WCrO4 (Cmmm)

The starting structure is Materials Project mp-18405.

Method
VASP relaxed the atoms and the lattice in PBE+U, with PBE PAW potentials (O, Cr_pv, W_sv), a 520 eV cutoff, Gaussian smearing of 0.05 eV, U = 3.7 eV on Cr d, U = 6.2 eV on W d and 5×5×5 k-points along the computed cell's own vectors. r2SCAN was run once at that geometry, with no U, from the same starting spins. Its potential for Cr has the 3p shell in the core. The spins are collinear and spin–orbit coupling is left out, so no moment has an orbital part. An atom's moment is the part within a sphere round it, so the atoms' moments needn't add up to the cell's. In a test, such moments on V to Ni lay typically 0.2 to 0.4 μB from measured ordered moments. In a test, a search of spin orders like the one below ended with antiparallel spins for three in four known antiferromagnets, and with parallel ones for seven in eight ferromagnets.

Computing times, on virtual CPUs of a shared Intel Xeon server
Method | k-points | Work | Runs | Total CPU time
PBE+U (VASP) | 5×5×5 | 1 cell of 24 atoms, relaxed | 4 | 7.9 h
r2SCAN (VASP) | 5×5×5 | 1 cell of 24 atoms, fixed geometry | 1 | 2.9 h
A total includes any relaxation, mostly from another method's geometry, and further runs for band edges, spin states, other properties or references, whose cells and meshes can differ.

The PBE+U formation energy is against the pure elements, each relaxed by the same method but with no U on Cr or W. It includes the fitted corrections of Wang et al. (2021) that the Materials Project uses: −0.687 eV for each O, −1.999 eV for each Cr and −4.438 eV for each W. In a test on known compounds, such values lay typically 0.05 eV per atom from measured enthalpies, and over 0.18 in one case of ten. It doesn't show whether the crystal is stable against other compounds.

Structure
The crystal is orthorhombic, Cmmm (No. 65), with a = 6.481 Å, b = 6.604 Å, c = 3.161 Å. These and the sites are of the conventional cell, and the computed one has 24 atoms.

Element | Site | Position | Spin moment in PBE+U (μB) | Spin moment in r2SCAN (μB)
O | 4j | 0, 0.1945, 1/2 | −0.02 | 0.00
O | 4g | 0.3009, 0, 0 | −0.05 | −0.04
Cr | 2c | 0, 1/2, 1/2 | 2.99 | 2.99
W | 2a | 0, 0, 0 | 0.96 | 0.88

Results
Net spin moment of the 24-atom cell: PBE+U gives 16.00 μB, r2SCAN gives 16.01 μB
Formation energy: PBE+U gives −2.270 eV/atom
Volume: PBE+U gives 11.27 Å³ per atom

In PBE+U the state given has parallel spins, and a gap at the computed k-points. Its spins started with sizes of 4 μB on Cr and 0.6 μB on W. The crystal was first relaxed from a start with parallel spins, and two other patterns of signs were then tried at that geometry. The first state is the one given. The nearest other had antiparallel spins that cancel, and lay 22 meV per atom of Cr or W above it. An order that wasn't tried may lie lower. The relaxation kept the symmetry of the atoms and their starting spins. Any distortions of under 0.02 Å were then averaged out. The crystal started in the space group Fmmm and ended in Cmmm.